Relaxed structures: In2Al2AsSb3

In In2Al2AsSb3, one Al atom in 8 (site 1 of 4) was replaced by Ga or Ge. All runs used one cell of 32 atoms, in which the atoms and the lattice relaxed.

In2Al2AsSb3 (Pm), relaxed in PBE:
{"group": "Pm", "cell": {"a": 8.982, "b": 4.458, "c": 12.539, "beta": 90.02}, "sites": [["Al", "1a", 0.5012, 0, 0.5011], ["Al", "1a", 0.512, 0, 0.0053], ["Al", "1a", 0.9865, 0, 0.9937], ["Al", "1a", 0.9991, 0, 0.4982], ["As", "1a", 0.7458, 0, 0.8899], ["As", "1b", 0.5048, 0.5, 0.1093], ["In", "1b", 0.2512, 0.5, 0.7528], ["In", "1b", 0.2627, 0.5, 0.2378], ["In", "1b", 0.7391, 0.5, 0.2421], ["In", "1b", 0.748, 0.5, 0.7654], ["Sb", "1a", 0.2525, 0, 0.8906], ["Sb", "1a", 0.2532, 0, 0.3792], ["Sb", "1a", 0.7472, 0, 0.3804], ["Sb", "1b", 0.5037, 0.5, 0.621], ["Sb", "1b", 0.996, 0.5, 0.6208], ["Sb", "1b", 0.9969, 0.5, 0.1124]]}

Ga substituting for Al (site 1 of 4) in In2Al2AsSb3 (Pm), 1 in 8, relaxed in PBE:
32
Lattice="0 -8.9117 0 8.9863 0 -0.0005 -0.0007 4.4559 12.5478" pbc="T T T"
Al 4.384 -4.456 0.065
Al 4.383 0 0.062
Sb 0.027 -6.679 1.418
As 4.449 -6.684 1.37
Sb 0.027 -2.233 1.418
As 4.449 -2.227 1.37
In 2.348 -6.684 3.038
In 6.622 -6.684 2.984
In 2.348 -2.227 3.038
In 6.622 -2.228 2.984
Sb 2.271 -4.456 4.775
Sb 6.711 -4.456 4.759
Sb 2.272 0 4.774
Sb 6.71 0 4.758
Al 0.009 0 6.249
Al 0.008 -4.456 6.251
Al 4.483 -4.456 6.288
Al 4.483 0 6.288
Sb 0.039 -2.227 7.789
Sb 4.46 -2.228 7.792
Sb 0.039 2.227 7.789
Sb 4.46 2.228 7.792
In 6.732 -2.226 9.442
In 6.732 2.226 9.442
In 2.265 -2.231 9.604
In 2.265 2.231 9.604
As 2.278 -4.456 11.165
Sb 6.715 -4.456 11.167
As 2.285 0 11.163
Sb 6.717 0 11.174
Ga 0.105 -4.456 12.486
Al 0.122 0 12.462

Ge substituting for Al (site 1 of 4) in In2Al2AsSb3 (Pm), 1 in 8, relaxed in PBE:
32
Lattice="0 -8.907 0 9.0566 0 -0.0049 -0.0071 4.4535 12.511" pbc="T T T"
Al 4.418 -4.453 0.077
Al 4.407 0 0.102
Sb 0.023 -6.695 1.406
As 4.482 -6.678 1.387
Sb 0.023 -2.212 1.406
As 4.482 -2.228 1.387
In 2.36 -6.695 3.03
In 6.675 -6.69 2.974
In 2.36 -2.212 3.03
In 6.675 -2.217 2.974
Sb 6.771 -4.453 4.741
Sb 2.27 -4.453 4.752
Sb 2.275 0 4.777
Sb 6.776 0 4.754
Al 0.005 -4.453 6.239
Al 4.512 -4.453 6.246
Al 4.519 0 6.25
Al 0.007 0 6.263
Sb 0.039 -2.236 7.795
Sb 4.5 -2.224 7.751
Sb 0.039 2.236 7.795
Sb 4.5 2.224 7.751
In 6.771 -2.217 9.412
In 6.771 2.217 9.412
In 2.308 -2.221 9.569
In 2.308 2.221 9.569
As 2.392 -4.453 11.125
Sb 6.641 -4.453 11.127
As 2.303 0 11.142
Sb 6.757 0 11.152
Ge 0.08 -4.453 12.306
Al 0.115 0 12.412

Ge substituting for Al (site 1 of 4) in In2Al2AsSb3 (Pm), 1 in 8, relaxed in r2SCAN:
32
Lattice="0 -8.8034 0 8.9682 0 -0.0109 -0.0153 4.4017 12.3762" pbc="T T T"
Al 4.375 -4.402 0.081
Al 4.364 0 0.117
Sb 0.019 -6.639 1.37
As 4.436 -6.597 1.385
Sb 0.019 -2.164 1.37
As 4.436 -2.206 1.385
In 6.62 -6.612 2.933
In 6.62 -2.191 2.933
In 2.321 -6.618 2.989
In 2.321 -2.185 2.989
Sb 2.235 -4.402 4.693
Sb 6.706 -4.402 4.683
Sb 2.244 0 4.721
Sb 6.71 0 4.695
Al 0.002 -4.402 6.183
Al 4.461 -4.402 6.167
Al 0.004 0 6.207
Al 4.471 0 6.171
Sb 0.036 -2.212 7.735
Sb 4.451 -2.196 7.661
Sb 0.036 2.212 7.735
Sb 4.451 2.196 7.661
In 6.691 -2.199 9.312
In 6.691 2.199 9.312
In 2.296 -2.199 9.471
In 2.296 2.199 9.471
As 2.394 -4.402 11.006
Sb 6.538 -4.402 11.014
As 2.278 0 11.022
Sb 6.676 0 11.024
Ge 0.07 -4.402 12.113
Al 0.105 0 12.276
